Relaxed structures: Si5C4Ge

In Si5C4Ge, one Si atom in 15 (site 3 of 5) was replaced by B or P. All runs used one cell of 30 atoms, in which the atoms and the lattice relaxed.

Si5C4Ge (Cm), relaxed in PBEsol (GPAW):
{"group": "Cm", "cell": {"a": 10.805, "b": 3.135, "c": 8.047, "beta": 118.94}, "sites": [["C", "2a", 0.1079, 0.5, 0.4269], ["C", "2a", 0.1902, 0, 0.7934], ["C", "2a", 0.3112, 0.5, 0.21], ["C", "2a", 0.3912, 0, 0.5753], ["Ge", "2a", 0.0078, 0, 0.0097], ["Si", "2a", 0.0087, 0, 0.2967], ["Si", "2a", 0.0924, 0.5, 0.6549], ["Si", "2a", 0.2345, 0, 0.0569], ["Si", "2a", 0.2933, 0.5, 0.4381], ["Si", "2a", 0.3628, 0, 0.7881]]}

B substituting for Si (site 3 of 5) in Si5C4Ge (Cm), 1 in 15, relaxed in PBEsol (GPAW):
30
Lattice="-5.3613 -4.6695 0.0005 -5.3613 4.6695 0.0005 3.8757 0 -6.9788" pbc="T T T"
Ge -1.417 -1.562 -6.916
Ge -6.778 0.005 -6.916
Ge -1.545 1.556 -6.705
Si 0.846 -1.584 -6.567
Si -4.515 0.028 -6.567
Si 0.747 1.556 -6.587
C -4.329 -1.557 -5.518
C 1.032 0.001 -5.518
C -4.156 1.556 -5.478
Si -2.544 -1.52 -4.917
Si -7.905 -0.037 -4.916
B -2.564 1.556 -4.859
C -2.023 0.113 -4.072
C -2.023 3 -4.072
C -1.969 -3.113 -4.019
Si -5.357 1.556 -3.952
Si -5.44 -1.57 -3.932
Si -0.078 0.014 -3.933
C -4.886 -3.113 -2.963
C -4.897 -0.003 -2.966
C -4.897 3.116 -2.966
Si -3.027 0.012 -2.452
Si -3.027 3.101 -2.452
Si -3.022 -3.113 -2.418
Si -6.031 -3.113 -1.471
C -2.506 -1.547 -1.457
C -7.868 -0.009 -1.456
Si -5.988 0.062 -1.443
C -2.552 1.556 -1.44
Si -5.988 3.051 -1.443

P substituting for Si (site 3 of 5) in Si5C4Ge (Cm), 1 in 15, relaxed in PBEsol (GPAW):
30
Lattice="-5.4026 -4.6803 0.0043 -5.4026 4.6803 0.0043 3.9105 0 -7.0384" pbc="T T T"
Ge -1.449 1.56 -6.973
Ge -1.429 -1.601 -6.949
Ge -6.831 0.041 -6.944
Si 0.841 -1.555 -6.641
Si -4.561 -0.005 -6.636
Si 0.82 1.56 -6.625
C -4.352 -1.56 -5.555
C 1.051 0 -5.559
C -4.279 1.56 -5.53
Si -2.564 -1.562 -4.952
P -2.535 1.56 -4.958
Si -7.966 0.002 -4.947
C -2.02 0.05 -4.052
C -2.02 3.07 -4.052
C -1.99 -3.12 -4.025
Si -5.431 -1.57 -3.956
Si -0.028 0.01 -3.961
Si -5.441 1.56 -3.93
C -4.91 -3.12 -2.984
C -4.934 -0.008 -2.976
C -4.934 3.128 -2.976
Si -3.049 -3.12 -2.423
Si -3.081 0.007 -2.424
Si -3.081 3.113 -2.424
Si -6.082 -3.12 -1.512
C -2.538 -1.549 -1.459
C -7.94 -0.011 -1.454
Si -6.062 -0.04 -1.476
Si -6.062 3.16 -1.476
C -2.569 1.56 -1.444
